Computed properties of BiSb3S4F4 (Pm)

This crystal was modelled from BiSF (Pnma) by replacing 75% of the Bi by Sb in an ordered pattern.

Structure relaxed by r2SCAN+D3(BJ) in our DFT code. Relaxed separately: the hybrid HSE06+D3(BJ) (our DFT code) and rVV10 (our DFT code).

Computing times, on virtual CPUs of a shared AMD EPYC server
Method | k-points | One run
r2SCAN+D3(BJ) (our DFT code) | 4×7×3 | 74 s on 1 CPU
rVV10 (our DFT code) | 4×7×3 | 61 s on 1 CPU
DD-RSH-CAM (VASP) | 2×4×2 | not given
HSE06+D3(BJ) (our DFT code) | 3×4×2 | 2.1 min on 1 CPU
One run is the wall time to compute the 12-atom cell from scratch, at fixed geometry with those k-points, plus any analysis of its bands, orbitals and charges, which differs between methods. One run of DD-RSH-CAM (VASP) leaves out the run for its permittivity. Semilocal runs correct the energies, forces and stresses of HSE06+D3(BJ) (our DFT code) for a coarse k-mesh, and a single run's time leaves them out.

A machine-learned potential finds that this structure, once disturbed, distorts and gains at least 7 meV per atom. Spin-orbit coupling is left out of the properties listed below, though the crystal holds Bi and Sb. The formation energy's elemental references include the S8 molecule. HSE06+D3(BJ) (our DFT code): In tests on layered crystals, this functional made a layer's own lattice about 1% too small, and put the layers about 3% too close. The HSE06+D3(BJ) k-mesh is coarse, which can put its gap about 0.05 eV off.

Property | Method and value
Band gap (eV) | r2SCAN+D3(BJ) gives 1.74, HSE06+D3(BJ) gives 2.14, rVV10 gives 1.41
Formation energy (eV/atom) | r2SCAN+D3(BJ) gives −1.308, HSE06+D3(BJ) gives −1.247, rVV10 gives −1.311
Volume per atom (Å³) | r2SCAN+D3(BJ) gives 18.67, HSE06+D3(BJ) gives 17.93, rVV10 gives 19.34
Harmonic-mean electron mass (m_e) | r2SCAN+D3(BJ) gives 0.480, HSE06+D3(BJ) gives 0.474, rVV10 gives 0.477

In r2SCAN+D3(BJ) the gap is nearly direct; the valence edge is mainly S p; the conduction edge is mainly Sb p.

At 0 K, r2SCAN+D3(BJ) finds it unstable, with imaginary vibration at the zone centre (down to 133i cm⁻¹).

The crystal is monoclinic (Pm). Its primitive cell in extended XYZ format, in Å:
12
Lattice="6.8104 0 -0.0174 0 3.8094 0 -0.0228 0 8.637" pbc="T T T"
F 4.322 0.952 8.202
F 2.399 2.857 0.407
F 5.714 2.857 3.933
F 1.027 0.952 4.768
S 3.532 0.952 2.876
S 3.218 2.857 5.798
S 6.579 2.857 7.112
S 0.152 0.952 1.462
Sb 4.957 0.952 4.949
Sb 1.853 2.857 3.695
Sb 5.325 2.857 0.602
Bi 1.649 0.952 7.914